Crystal record: BaPdAg2Ga4 (R-3m)

The starting structure is a calculated one from the Alexandria database (agm004798690).

Our DFT code relaxed the cell in r2SCAN, with our DFT code's soft PAW datasets, plane waves to 500 eV, Gaussian smearing of 0.1 eV. A copy was also relaxed with PBEsol (our DFT code) and the machine-learned potential MACE-MPA-0.

Computing times, on virtual CPUs of a shared AMD EPYC server
Method | k-points | One run
r2SCAN (our DFT code) | 10×10×10 | 2.2 min on 1 CPU
r2SCAN (GPAW) | 10×10×10 | not given
PBEsol (our DFT code) | 10×10×10 | 88 s on 1 CPU
r2SCAN+D3(BJ)-ATM (our DFT code) | 10×10×10 | 80 s on 1 CPU
HSE06 (our DFT code) | 10×10×10 | 53 s on 16 CPUs
MACE-MPA-0 | n/a | under 1 s on 1 CPU
PBEsol+DMFT (w2dynamics) | 10×10×10 | not given
One run is the wall time to compute the 8-atom cell from scratch, at fixed geometry with those k-points, plus any analysis of its bands, orbitals and charges, which differs between methods. DMFT's k-points and times are for primitive cells, which can have fewer atoms, and one run covers its bands and all the iterations of its loop.

The density of states is a broadened average over interpolated bands, and can be 20% or more from the value at the Fermi level itself.

data_BaPdAg2Ga4
_symmetry_space_group_name_H-M 'R-3m'
_symmetry_Int_Tables_number 166
_cell_length_a 4.405
_cell_length_b 4.405
_cell_length_c 29.568
_cell_angle_alpha 90
_cell_angle_beta 90
_cell_angle_gamma 120
loop_
_atom_site_label
_atom_site_fract_x
_atom_site_fract_y
_atom_site_fract_z
Ga1 0 0 0.1342
Ga2 0 0 0.4097
Pd1 0 0 0.5
Ag1 0 0 0.2324
Ba1 0 0 0

Property | r2SCAN | PBEsol | MACE-MPA-0
Formation energy (eV/atom) | −0.305 | −0.330 | −0.323
Volume per atom (Å³) | 20.71 | 20.12 | 21.24
Bulk modulus (GPa) | n/a | 66 | 51
Density of states at E_F (states/eV per atom) | 0.40 | 0.43 | n/a
Shear modulus (GPa) | n/a | 20 | 16
Debye temperature from elasticity (K) | n/a | 201 | 180
Highest phonon at Γ (cm⁻¹) | n/a | 168 | 138

It has no band gap in r2SCAN. It has none in HSE06 either. Dynamical mean-field theory (PBEsol+DMFT in w2dynamics; U = 5.1 eV and J = 0.7 eV on Pd d) describes the paramagnet at 600 K. Such results depend on U and J. The paramagnet is a Fermi liquid. It has a mass enhancement of 1.0 and no large unscreened d moment.

At 0 K, PBEsol finds no imaginary vibration at the zone centre.